Crystal record: Rb2Sn2PBi (P3m1)

This crystal was derived from Rb2Sn2SbBi (P3m1) by replacing Sb by P.

We optimised the atoms and lattice with plane-wave r2SCAN in VASP, keeping the symmetry. For comparison we relaxed it with the hybrid HSE06 (VASP), PBEsol (VASP) and the machine-learned potential SevenNet-l3i5.

Computing times, on virtual CPUs of a shared AMD EPYC server
Method | k-points | One run
r2SCAN (VASP) | 7×7×2 | not given
PBEsol (VASP) | 7×7×2 | not given
SCAN (GPAW) | 7×7×2 | 4.7 min on 2 CPUs
TASK (GPAW) | 7×7×2 | 2.7 min on 2 CPUs
TASK (VASP) | 7×7×2 | not given
TPSSh (VASP) | 4×4×1 | not given
HSE06 (VASP) | 5×5×2 | not given
SevenNet-l3i5 | n/a | under 1 s on 1 CPU
One run is the wall time to compute the 6-atom cell from scratch, at fixed geometry with those k-points, plus any analysis of its bands, orbitals and charges, which differs between methods. Semilocal runs correct the energies, forces and stresses of HSE06 (VASP) for a coarse k-mesh, and a single run's time leaves them out.

Spin-orbit coupling is left out of the properties listed below, though the crystal holds Bi. The formation energy's elemental references include orthorhombic P. The HSE06 k-mesh is coarse, which can put its gap about 0.1 eV off.

data_Rb2Sn2PBi
_symmetry_space_group_name_H-M 'P3m1'
_symmetry_Int_Tables_number 156
_cell_length_a 4.322
_cell_length_b 4.322
_cell_length_c 13.474
_cell_angle_alpha 90
_cell_angle_beta 90
_cell_angle_gamma 120
loop_
_atom_site_label
_atom_site_fract_x
_atom_site_fract_y
_atom_site_fract_z
Rb1 0 0 0.0176
Rb2 0.3333 0.6667 0.4872
Sn1 0.6667 0.3333 0.2769
Sn2 0.6667 0.3333 0.8039
P1 0.3333 0.6667 0.1914
Bi1 0 0 0.6898

Band gap (eV): r2SCAN gives 0.03, HSE06 gives 0.05, PBEsol gives 0.00
Formation energy (eV/atom): r2SCAN gives −0.340, HSE06 gives −0.272, PBEsol gives −0.265, SevenNet-l3i5 gives −0.306
Volume per atom (Å³): r2SCAN gives 36.33, HSE06 gives 36.20, PBEsol gives 35.14, SevenNet-l3i5 gives 37.13
Bulk modulus (GPa): r2SCAN gives 25, PBEsol gives 25, SevenNet-l3i5 gives 16
Shear modulus (GPa): r2SCAN gives 13, PBEsol gives 12, SevenNet-l3i5 gives 7
Debye temperature from elasticity (K): r2SCAN gives 164, PBEsol gives 154, SevenNet-l3i5 gives 120

The r2SCAN gap is so narrow that the bands may be crossed or inverted.

At 0 K, PBEsol finds no imaginary vibration at the zone centre.